Crystal record: Sr3Mg3SeTeS4 (C2)

This crystal was modelled from Ca6SeTe5 (C2/m) by replacing 80% of the Te by S in an ordered pattern, then making a 2 + 2 superlattice of Ca and Sr (001) planes (on the ordered crystal's own axes), then replacing Ca by Mg.

Method
The geometry is from HSE06 (VASP, 450 eV cutoff) under symmetry constraints. Values from r2SCAN (VASP) follow a separate relaxation.

Computing times, on virtual CPUs of a shared AMD EPYC server
Method | k-points | One run
HSE06 (VASP) | 2×2×1 | not given
r2SCAN (VASP) | 3×3×2 | not given
GLLB-SC (GPAW) | 3×3×2 | 3.8 min on 8 CPUs
DSH (VASP) | 2×2×1 | not given
One run is the wall time to compute the 24-atom cell from scratch, at fixed geometry with those k-points, plus any analysis of its bands, orbitals and charges, which differs between methods. One run of DSH (VASP) leaves out the run for its permittivity. Semilocal runs correct the energies, forces and stresses of HSE06 (VASP) for a coarse k-mesh, and a single run's time leaves them out.

Spin-orbit coupling is left out of the properties listed below, though the crystal holds Te. The formation energy's elemental references include the S8 molecule. The HSE06 k-mesh is coarse, which can put its gap about 0.1 eV off.

Structure
data_Sr3Mg3SeTeS4
_symmetry_space_group_name_H-M 'C2'
_symmetry_Int_Tables_number 5
_cell_length_a 7.105
_cell_length_b 12.265
_cell_length_c 13.596
_cell_angle_alpha 90
_cell_angle_beta 100
_cell_angle_gamma 90
loop_
_atom_site_label
_atom_site_fract_x
_atom_site_fract_y
_atom_site_fract_z
Sr1 0.1331 0.9914 0.3583
Mg1 0.3429 0.9892 0.1123
Sr2 0.101 0.669 0.3552
Mg2 0.1035 0.1765 0.8821
Mg3 0.3592 0.341 0.109
Sr3 0.128 0.34 0.359
Se1 0.2449 0.502 0.2177
S1 0 0.9919 0
S2 0 0.5015 0.5
Te1 0 0.6633 0
Te2 0 0.1651 0.5
S3 0 0.3287 0
S4 0 0.8327 0.5
S5 0.2492 0.8333 0.2207
S6 0.2338 0.1661 0.22

Properties
Method | Band gap (eV) | Formation energy (eV/atom) | Volume per atom (Å³)
HSE06 | 2.73 | −1.725 | 24.31
r2SCAN | 2.30 | −1.838 | 24.44

In HSE06 the gap is indirect; the valence edge is mainly Te p and S p; the conduction edge is mainly Sr d. GLLB-SC in the program GPAW disagrees on the band gap, giving 3.71 eV.

Stability
At 0 K, the machine-learned potential PET-MAD-S 1.6 finds no imaginary vibration at the zone centre.